Relaxed structures: PtPd3

The crystal structure of PtPd3 was changed from Pm-3m to P-6m2, Cmmm or I4/mmm. The composition was held, and the atoms and the lattice relaxed within each structure's symmetry.

PtPd3 (Pm-3m), relaxed in WC (GPAW):
{"group": "Pm-3m", "cell": {"a": 3.894}, "sites": [["Pd", "3c", 0, 0.5, 0.5], ["Pt", "1a", 0, 0, 0]]}

PtPd3 (Pm-3m), relaxed in MS0 (VASP):
{"group": "Pm-3m", "cell": {"a": 3.875}, "sites": [["Pd", "3c", 0, 0.5, 0.5], ["Pt", "1a", 0, 0, 0]]}

PtPd3 (Pm-3m), relaxed in SCAN (VASP):
{"group": "Pm-3m", "cell": {"a": 3.892}, "sites": [["Pd", "3c", 0, 0.5, 0.5], ["Pt", "1a", 0, 0, 0]]}

PtPd3 (Pm-3m), relaxed in LDA (SIESTA):
{"group": "Pm-3m", "cell": {"a": 3.847}, "sites": [["Pd", "3c", 0, 0.5, 0.5], ["Pt", "1a", 0, 0, 0]]}

PtPd3 (P-6m2), relaxed in WC (GPAW):
{"group": "P-6m2", "cell": {"a": 2.745, "c": 9.083}, "sites": [["Pd", "1a", 0, 0, 0], ["Pd", "2h", "1/3", "2/3", 0.2482], ["Pt", "1f", "2/3", "1/3", 0.5]]}

PtPd3 (P-6m2), relaxed in MS0 (VASP):
{"group": "P-6m2", "cell": {"a": 2.728, "c": 9.061}, "sites": [["Pd", "1a", 0, 0, 0], ["Pd", "2h", "1/3", "2/3", 0.2495], ["Pt", "1f", "2/3", "1/3", 0.5]]}

PtPd3 (P-6m2), relaxed in SCAN (VASP):
{"group": "P-6m2", "cell": {"a": 2.732, "c": 9.142}, "sites": [["Pd", "1a", 0, 0, 0], ["Pd", "2h", "1/3", "2/3", 0.2492], ["Pt", "1f", "2/3", "1/3", 0.5]]}

PtPd3 (Cmmm), relaxed in WC (GPAW):
{"group": "Cmmm", "cell": {"a": 5.514, "b": 7.772, "c": 2.758}, "sites": [["Pd", "2a", 0, 0, 0], ["Pd", "4f", 0.25, 0.25, 0.5], ["Pt", "2b", 0, 0.5, 0]]}

PtPd3 (Cmmm), relaxed in SCAN (VASP):
{"group": "Cmmm", "cell": {"a": 5.494, "b": 7.788, "c": 2.75}, "sites": [["Pd", "2a", 0, 0, 0], ["Pd", "4f", 0.25, 0.25, 0.5], ["Pt", "2b", 0, 0.5, 0]]}

PtPd3 (I4/mmm), relaxed in WC (GPAW):
{"group": "I4/mmm", "cell": {"a": 3.9, "c": 7.771}, "sites": [["Pd", "2a", 0, 0, 0], ["Pd", "4d", 0, 0.5, 0.25], ["Pt", "2b", 0, 0, 0.5]]}

PtPd3 (I4/mmm), relaxed in MS0 (VASP):
{"group": "I4/mmm", "cell": {"a": 3.887, "c": 7.701}, "sites": [["Pd", "2a", 0, 0, 0], ["Pd", "4d", 0, 0.5, 0.25], ["Pt", "2b", 0, 0, 0.5]]}

PtPd3 (I4/mmm), relaxed in SCAN (VASP):
{"group": "I4/mmm", "cell": {"a": 3.898, "c": 7.748}, "sites": [["Pd", "2a", 0, 0, 0], ["Pd", "4d", 0, 0.5, 0.25], ["Pt", "2b", 0, 0, 0.5]]}
